Relaxed structures: GaScAl2N4

In GaScAl2N4, every Al atom was replaced by Y or In. Each began in the structure of GaScAl2N4, and the atoms and the lattice relaxed within its symmetry.

GaScAl2N4 (Cm), relaxed in r2SCAN (our DFT code):
{"group": "Cm", "cell": {"a": 9.837, "b": 2.984, "c": 5.184, "beta": 100.12}, "sites": [["Al", "2a", 0.2497, 0.5, 0.252], ["Al", "2a", 0.4975, 0, 0.4927], ["Ga", "2a", 0.0026, 0, 0.0036], ["N", "2a", 0.1198, 0.5, 0.8805], ["N", "2a", 0.1231, 0, 0.3665], ["N", "2a", 0.373, 0, 0.1445], ["N", "2a", 0.3822, 0.5, 0.6085], ["Sc", "2a", 0.2521, 0, 0.7517]]}

GaScAl2N4 (Cm), relaxed in r2SCAN+rVV10 (our DFT code):
{"group": "Cm", "cell": {"a": 9.824, "b": 2.981, "c": 5.176, "beta": 100.13}, "sites": [["Al", "2a", 0.2496, 0.5, 0.2519], ["Al", "2a", 0.4977, 0, 0.493], ["Ga", "2a", 0.0023, 0, 0.0034], ["N", "2a", 0.1199, 0.5, 0.8804], ["N", "2a", 0.1231, 0, 0.3665], ["N", "2a", 0.373, 0, 0.1445], ["N", "2a", 0.3822, 0.5, 0.6087], ["Sc", "2a", 0.2521, 0, 0.7517]]}

GaScAl2N4 (Cm), relaxed in mBEEF (VASP):
{"group": "Cm", "cell": {"a": 9.823, "b": 2.982, "c": 5.192, "beta": 100.08}, "sites": [["Al", "2a", 0.2502, 0.5, 0.2517], ["Al", "2a", 0.4966, 0, 0.4921], ["Ga", "2a", 0.0036, 0, 0.0075], ["N", "2a", 0.1194, 0.5, 0.8816], ["N", "2a", 0.1231, 0, 0.3662], ["N", "2a", 0.3728, 0, 0.145], ["N", "2a", 0.3824, 0.5, 0.6054], ["Sc", "2a", 0.2519, 0, 0.7505]]}

GaScAl2N4 (Cm), relaxed in LDA (CP2K):
{"group": "Cm", "cell": {"a": 9.749, "b": 2.963, "c": 5.135, "beta": 100.21}, "sites": [["Al", "2a", 0.2494, 0.5, 0.2521], ["Al", "2a", 0.4982, 0, 0.4938], ["Ga", "2a", 0.0018, 0, 0.0024], ["N", "2a", 0.1204, 0.5, 0.8787], ["N", "2a", 0.1231, 0, 0.3669], ["N", "2a", 0.3726, 0, 0.1454], ["N", "2a", 0.3819, 0.5, 0.6087], ["Sc", "2a", 0.2526, 0, 0.752]]}

GaY2ScN4 (Cm), unstable to distortion according to a learned potential, relaxed in r2SCAN+rVV10 (our DFT code):
{"group": "Cm", "cell": {"a": 10.815, "b": 3.259, "c": 5.815, "beta": 97.12}, "sites": [["Ga", "2a", 0.4838, 0.5, 0.958], ["N", "2a", 0.1189, 0.5, 0.8844], ["N", "2a", 0.1421, 0, 0.4184], ["N", "2a", 0.3726, 0.5, 0.6457], ["N", "2a", 0.3857, 0, 0.1071], ["Sc", "2a", 0.2468, 0, 0.7488], ["Y", "2a", 0.0022, 0.5, 0.4995], ["Y", "2a", 0.2479, 0.5, 0.2379]]}

GaY2ScN4 (Cm), unstable to distortion according to a learned potential, relaxed in mBEEF (VASP):
{"group": "Cm", "cell": {"a": 10.84, "b": 3.267, "c": 5.855, "beta": 96.99}, "sites": [["Ga", "2a", 0.4835, 0.5, 0.9571], ["N", "2a", 0.1196, 0.5, 0.8845], ["N", "2a", 0.1419, 0, 0.4175], ["N", "2a", 0.374, 0.5, 0.6465], ["N", "2a", 0.385, 0, 0.1068], ["Sc", "2a", 0.247, 0, 0.75], ["Y", "2a", 0.0023, 0.5, 0.5003], ["Y", "2a", 0.2466, 0.5, 0.2372]]}

GaY2ScN4 (Cm), unstable to distortion according to a learned potential, relaxed in HSE06 (our DFT code):
{"group": "Cm", "cell": {"a": 10.811, "b": 3.255, "c": 5.817, "beta": 97.14}, "sites": [["Ga", "2a", 0.4835, 0.5, 0.9577], ["N", "2a", 0.1188, 0.5, 0.8846], ["N", "2a", 0.142, 0, 0.4184], ["N", "2a", 0.3728, 0.5, 0.6456], ["N", "2a", 0.3856, 0, 0.1069], ["Sc", "2a", 0.2472, 0, 0.7485], ["Y", "2a", 0.0026, 0.5, 0.5003], ["Y", "2a", 0.2476, 0.5, 0.2379]]}

GaY2ScN4 (Cm), unstable to distortion according to a learned potential, relaxed in LDA (CP2K):
{"group": "Cm", "cell": {"a": 10.685, "b": 3.225, "c": 5.736, "beta": 96.99}, "sites": [["Ga", "2a", 0.4849, 0.5, 0.9596], ["N", "2a", 0.1197, 0.5, 0.8837], ["N", "2a", 0.1417, 0, 0.4185], ["N", "2a", 0.3718, 0.5, 0.6432], ["N", "2a", 0.385, 0, 0.1082], ["Sc", "2a", 0.2463, 0, 0.7486], ["Y", "2a", 0.0019, 0.5, 0.4997], ["Y", "2a", 0.2488, 0.5, 0.2385]]}

GaScIn2N4 (Cm), relaxed in r2SCAN+rVV10 (our DFT code):
{"group": "Cm", "cell": {"a": 10.527, "b": 3.198, "c": 5.528, "beta": 99.83}, "sites": [["Ga", "2a", 0.003, 0, 0.0021], ["In", "2a", 0.25, 0.5, 0.2469], ["In", "2a", 0.4986, 0, 0.5011], ["N", "2a", 0.1198, 0.5, 0.8782], ["N", "2a", 0.1216, 0, 0.3604], ["N", "2a", 0.3724, 0.5, 0.6413], ["N", "2a", 0.3828, 0, 0.1133], ["Sc", "2a", 0.2518, 0, 0.7567]]}

GaScIn2N4 (Cm), relaxed in LDA (CP2K):
{"group": "Cm", "cell": {"a": 10.466, "b": 3.185, "c": 5.497, "beta": 99.78}, "sites": [["Ga", "2a", 0.0034, 0, 0.0019], ["In", "2a", 0.2503, 0.5, 0.2468], ["In", "2a", 0.4979, 0, 0.5016], ["N", "2a", 0.1206, 0.5, 0.8771], ["N", "2a", 0.1217, 0, 0.3602], ["N", "2a", 0.3715, 0.5, 0.6436], ["N", "2a", 0.3831, 0, 0.1121], ["Sc", "2a", 0.2514, 0, 0.7567]]}
